Crystal record: WGe2SiO8 (P3m1)

WGe2SiO8 was modelled from SnGe2SiO8 (P3m1; itself made from SiO2 by substitution) by replacing Sn by W.

Structure relaxed by PBEsol in our DFT code. Relaxed separately: the machine-learned potential MACE-MPA-0+D3(BJ).

Computing times, on virtual CPUs of a shared Intel Xeon (Granite Rapids) server
Method | k-points | One run
PBEsol (our DFT code) | 5×5×3 | 67 s on 1 CPU
r2SCAN (VASP) | 5×5×3 | not given
HSE06 (VASP) | 3×3×2 | not given
MACE-MPA-0+D3(BJ) | n/a | under 1 s on 1 CPU
One run is the wall time to compute the 12-atom cell from scratch, at fixed geometry with those k-points, plus any analysis of its bands, orbitals and charges, which differs between methods.

A machine-learned potential finds that this structure, once disturbed, distorts and gains at least 62 meV per atom.

Property | PBEsol | MACE-MPA-0+D3(BJ)
Formation energy (eV/atom) | −1.692 | n/a
Volume per atom (Å³) | 22.00 | 21.99
Highest TO phonon at Γ (cm⁻¹) | 1048 | 1087

It has no band gap in PBEsol.

At 0 K, PBEsol finds it unstable, with imaginary vibration at the zone centre (down to 144i cm⁻¹).

{"space_group": "P3m1 (No. 156)", "abc_angstrom": [5.734, 5.734, 9.273], "angles": [90, 90, 120], "sites": [["O", "3d", 0.5016, 0.0031, 0.9977], ["O", "3d", 0.5127, 0.0255, 0.5068], ["O", "1c", 0.6667, 0.3333, 0.7422], ["O", "1b", 0.3333, 0.6667, 0.2481], ["Si", "1c", 0.6667, 0.3333, 0.5702], ["Ge", "1c", 0.6667, 0.3333, 0.9337], ["Ge", "1b", 0.3333, 0.6667, 0.0488], ["W", "1b", 0.3333, 0.6667, 0.4437]]}

Si has 4 O at 1.59 to 1.64 Å; Ge has 4 O at 1.74 to 1.85 Å; W has 4 O at 1.81 to 1.88 Å.